Relaxed structures: BiFeO3

In BiFeO3, one Fe atom in 6 was replaced by Ti, Mn or Co. All runs used one cell of 30 atoms, in which the atoms and the lattice relaxed.

Mn substituting for Fe in BiFeO3 (R3c), 1 in 6, spin-polarized, relaxed in PBE (VASP):
30
Lattice="-2.7876 4.8704 0.0063 2.8118 4.8844 0.0048 0.0038 -0.0159 -13.9933" pbc="T T T"
Bi -2.76 4.869 -13.925
O -1.125 2.134 -13.311
O 1.543 2.849 -13.3
O -0.406 4.809 -13.335
Fe 0.019 6.505 -12.435
Bi 0.009 3.254 -11.638
O 1.117 5.385 -10.981
O -1.554 6.094 -10.985
O 0.413 8.061 -10.967
Fe 2.796 4.889 -10.095
Bi -0.006 6.517 -9.305
O -0.444 1.563 -8.649
O 1.658 3.768 -8.641
O -1.274 4.482 -8.642
Fe -0.018 3.266 -7.769
Bi 2.78 4.911 -6.964
O 1.103 2.124 -6.337
O -1.537 2.846 -6.32
O 0.4 4.801 -6.277
Fe -0.016 6.548 -5.476
Bi -0.017 3.257 -4.628
O -0.378 7.965 -3.982
O -1.2 5.292 -3.913
O 1.613 6.008 -3.924
Mn 0.006 9.715 -2.985
Bi 0 6.47 -2.321
O -1.716 3.763 -1.669
O 1.312 4.448 -1.705
O 0.418 1.539 -1.602
Fe 0.017 3.257 -0.781
